Relaxed structures: Rb3KMg2Pb2

In Rb3KMg2Pb2, every Mg atom was replaced by Be, Ca or Sr. Each began in the structure of Rb3KMg2Pb2, and the atoms and the lattice relaxed within its symmetry.

Rb3KMg2Pb2 (Pm), relaxed in PBEsol (GPAW):
{"group": "Pm", "cell": {"a": 7.157, "b": 6.616, "c": 7.251, "beta": 103.92}, "sites": [["K", "1b", 0.2778, 0.5, 0.2819], ["Mg", "2c", 0.4655, 0.2499, 0.8087], ["Pb", "1a", 0.2071, 0, 0.5471], ["Pb", "1b", 0.7192, 0.5, 0.0745], ["Rb", "1a", 0.0032, 0, 0.0014], ["Rb", "1a", 0.6547, 0, 0.3408], ["Rb", "1b", 0.9306, 0.5, 0.6224]]}

Rb3KMg2Pb2 (Pm), relaxed in AM05 (SIESTA):
{"group": "Pm", "cell": {"a": 7.209, "b": 6.677, "c": 7.279, "beta": 103.67}, "sites": [["K", "1b", 0.284, 0.5, 0.2826], ["Mg", "2c", 0.4652, 0.2501, 0.8088], ["Pb", "1a", 0.2021, 0, 0.5429], ["Pb", "1b", 0.7242, 0.5, 0.0786], ["Rb", "1a", 0.0015, 0, 0.9962], ["Rb", "1a", 0.6488, 0, 0.3403], ["Rb", "1b", 0.9324, 0.5, 0.6273]]}

Rb3KBe2Pb2 (Pm), relaxed in PBEsol (GPAW):
{"group": "Pm", "cell": {"a": 6.63, "b": 6.507, "c": 7.018, "beta": 110.09}, "sites": [["Be", "2c", 0.468, 0.249, 0.8071], ["K", "1b", 0.2802, 0.5, 0.3201], ["Pb", "1a", 0.2465, 0, 0.5717], ["Pb", "1b", 0.6789, 0.5, 0.0492], ["Rb", "1a", 0.6478, 0, 0.3047], ["Rb", "1a", 0.9896, 0, 0.9812], ["Rb", "1b", 0.9448, 0.5, 0.6444]]}

Rb3KCa2Pb2 (Pm), relaxed in PBEsol (GPAW):
{"group": "Pm", "cell": {"a": 7.406, "b": 7.294, "c": 7.476, "beta": 101.74}, "sites": [["Ca", "2c", 0.464, 0.2509, 0.8106], ["K", "1b", 0.2683, 0.5, 0.27], ["Pb", "1a", 0.1972, 0, 0.5384], ["Pb", "1b", 0.7345, 0.5, 0.0834], ["Rb", "1a", 0.0076, 0, 0.0139], ["Rb", "1a", 0.6639, 0, 0.3509], ["Rb", "1b", 0.9242, 0.5, 0.6078]]}

Rb3KSr2Pb2 (Pm), unstable to distortion according to a learned potential, relaxed in PBEsol (GPAW):
{"group": "Pm", "cell": {"a": 7.33, "b": 7.783, "c": 7.355, "beta": 102.75}, "sites": [["K", "1b", 0.2701, 0.5, 0.3045], ["Pb", "1a", 0.2581, 0, 0.4958], ["Pb", "1b", 0.7895, 0.5, 0.0188], ["Rb", "1a", 0.7261, 0, 0.41], ["Rb", "1a", 0.9727, 0, 0.9996], ["Rb", "1b", 0.8619, 0.5, 0.5461], ["Sr", "2c", 0.4226, 0.2522, 0.8553]]}

Rb3KSr2Pb2 (Pm), unstable to distortion according to a learned potential, relaxed in AM05 (SIESTA):
{"group": "Pm", "cell": {"a": 7.322, "b": 7.676, "c": 7.333, "beta": 101.24}, "sites": [["K", "1b", 0.2847, 0.5, 0.3055], ["Pb", "1a", 0.2408, 0, 0.4941], ["Pb", "1b", 0.7891, 0.5, 0.0353], ["Rb", "1a", 0.7064, 0, 0.3923], ["Rb", "1a", 0.9719, 0, 0.9889], ["Rb", "1b", 0.8816, 0.5, 0.5645], ["Sr", "2c", 0.4245, 0.252, 0.8524]]}
